Ag6AsPO8 (R3)

Ag6AsPO8 was derived from Ag3PO4 (R3c) by replacing 50% of the P by As in an ordered pattern.

Structure relaxed by r2SCAN in the program VASP. Also run on that structure: the hybrid HSE12s (VASP). Relaxed separately: PBEsol (VASP) and the machine-learned potential MACE-MPA-0.

Computing times, on virtual CPUs of a shared AMD EPYC server
Method | k-points | One run
r2SCAN (VASP) | 4×4×4 | 4.4 min on 2 CPUs
PBEsol (VASP) | 4×4×4 | 3.8 min on 1 CPU
mBJ (VASP) | 4×4×4 | 4.3 min on 2 CPUs
HSE06 (VASP) | 2×2×2 | 5.2 min on 6 CPUs
HSE12s (VASP) | 2×2×2 | 3 min on 6 CPUs
MACE-MPA-0 | n/a | under 1 s on 1 CPU
One run is the wall time to compute the 16-atom cell from scratch, at fixed geometry with those k-points, plus any analysis of its bands, orbitals and charges, which differs between methods. Semilocal runs correct the energies, forces and stresses of HSE06 (VASP) for a coarse k-mesh, and a single run's time leaves them out.

The formation energy's elemental references include orthorhombic P. Optical values are for the mean permittivity over polarisations, from direct transitions, broadened by 0.1 eV or more, and lack excitons, local fields and phonons. They have a k-mesh of their own, which can leave them a few per cent off. For HSE12s they come from the transitions of r2SCAN, all moved by the difference between the direct gaps, which can jump by a few tenths of an eV where that gap changes its k-point or its bands. The onset of absorption is not the band gap. In tests on known crystals, it was typically 23% too low in PBEsol and 8% too low in r2SCAN. They have a k-mesh of their own (8×8×8), which can leave them a few per cent off. In tests on transparent crystals, the index at 589 nm was typically 11% too high in PBEsol and 6% too high in r2SCAN. In tests on known crystals, the index and extinction at 193 nm were typically 0.1 off, and at times 0.6. A method whose gap is too narrow can find absorption in a crystal that is really transparent at that wavelength. HSE12s is a refit of the screened hybrid HSE06, with more exact exchange of half the range.

The crystal is trigonal, R3 (No. 146, hexagonal axes), with a = 8.592 Å, c = 10.569 Å. Its sites are O 3a (0, 0, 0.0670), 3a (0, 0, 0.5804), 9b (0.0978, 0.2171, 0.2807), 9b (0.4704, 0.2495, 0.1088); As 3a (0, 0, 0.2306); P 3a (0, 0, 0.7291); Ag 9b (0.4037, 0.1010, 0.3288), 9b (0.0668, 0.6295, 0.1661). Ag has 4 O at 2.23 to 2.58 Å; As has 4 O at 1.70 to 1.73 Å; P has 4 O at 1.55 to 1.57 Å.

Property | r2SCAN | HSE12s | PBEsol | MACE-MPA-0
Band gap (eV) | 0.65 | 1.98 | 0.49 | n/a
Formation energy (eV/atom) | −1.014 | n/a | −0.857 | −0.981
Volume per atom (Å³) | 14.08 | n/a | 13.82 | 14.99
Onset of strong absorption (10 per μm), in eV | n/a | 4.08 | 2.54 | n/a
Reflectance at 589 nm (%) | 14.2 | 12.0 | 17.7 | n/a
Refractive index at 589 nm | 2.20 | 2.06 | 2.40 | n/a
Extinction coefficient at 193 nm | 0.97 | 0.65 | 1.11 | n/a
Bulk modulus (GPa) | n/a | n/a | n/a | 60

In r2SCAN the gap is indirect; the valence edge is mainly Ag d and O p.

At 0 K, MACE-MPA-0 finds no imaginary vibration at the zone centre. The hybrid HSE06 in the program VASP relaxes the crystal into a higher symmetry, or very nearly so.